Relaxed structures: Ti2NO

Films of Ti2NO with (11-20) faces were cut to different thicknesses. Each has the bulk's composition, and bare surfaces. Indices refer to the conventional cell of the ordered crystal (R-3m). On the cubic axes of the simpler crystal in which N and O aren't told apart, (11-20) is of the type {110}. The in-plane lattice was held at the bulk's, and all atoms relaxed.

The (11-20) surface of Ti2NO (R-3m), 4.5 Å film, relaxed in PBEsol (VASP):
12
Lattice="5.2183 0.0001 0 -1.7078 4.8804 0 0 0 15.9853" pbc="T T F"
N -0.854 2.44 6.498
O 2.609 0 6.625
Ti 0.75 1.269 6.653
Ti 2.76 3.612 6.653
N 0 0 7.993
Ti 3.539 1.192 7.993
O 1.755 2.44 7.993
Ti -0.029 3.689 7.993
Ti 0.75 1.269 9.333
Ti 2.76 3.612 9.333
O 2.609 0 9.36
N -0.854 2.44 9.487

The (11-20) surface of Ti2NO (R-3m), 6.0 Å film, relaxed in PBEsol (VASP):
16
Lattice="5.2183 0.0001 0 -1.7078 4.8804 0 0 0 17.4779" pbc="T T F"
N -0.854 2.44 6.46
O 2.609 0 6.588
Ti 0.799 1.272 6.698
Ti 2.711 3.608 6.698
Ti 3.574 1.222 7.88
Ti -0.064 3.658 7.88
N 0 0 8.013
O 1.755 2.44 8.032
O 2.609 0 9.446
N -0.854 2.44 9.465
Ti 0.79 1.218 9.598
Ti 2.721 3.663 9.598
Ti 3.565 1.168 10.78
Ti -0.055 3.713 10.78
O 1.755 2.44 10.89
N 0 0 11.018

The (11-20) surface of Ti2NO (R-3m), 7.5 Å film, relaxed in PBEsol (VASP):
20
Lattice="5.2183 0.0001 0 -1.7078 4.8804 0 0 0 18.9705" pbc="T T F"
N -0.854 2.44 6.438
O 2.609 0 6.631
Ti 0.771 1.284 6.655
Ti 2.739 3.596 6.655
Ti 3.585 1.217 7.891
Ti -0.074 3.663 7.891
N 0 0 7.983
O 1.755 2.44 8.035
O 2.609 0 9.485
Ti 0.754 1.165 9.485
N -0.854 2.44 9.485
Ti 2.756 3.716 9.485
O 1.755 2.44 10.935
N 0 0 10.988
Ti 3.585 1.217 11.08
Ti -0.074 3.663 11.08
O 2.609 0 12.339
Ti 0.771 1.284 12.315
Ti 2.739 3.596 12.315
N -0.854 2.44 12.533

The (11-20) surface of Ti2NO (R-3m), 9.0 Å film, relaxed in PBEsol (VASP):
24
Lattice="5.2183 0.0001 0 -1.7078 4.8804 0 0 0 20.4631" pbc="T T F"
N -0.854 2.44 6.443
O 2.609 0 6.658
Ti 0.768 1.315 6.686
Ti 2.742 3.565 6.686
Ti 3.567 1.225 7.897
Ti -0.057 3.656 7.897
N 0 0 7.957
O 1.755 2.44 8.052
O 2.609 0 9.511
Ti 0.757 1.172 9.456
N -0.854 2.44 9.482
Ti 2.753 3.709 9.456
N 0 0 10.981
Ti 3.607 1.269 11.007
O 1.755 2.44 10.952
Ti -0.097 3.612 11.007
O 2.609 0 12.412
N -0.854 2.44 12.506
Ti 0.797 1.216 12.567
Ti 2.714 3.665 12.567
Ti 3.596 1.125 13.777
O 1.755 2.44 13.805
Ti -0.086 3.755 13.777
N 0 0 14.02
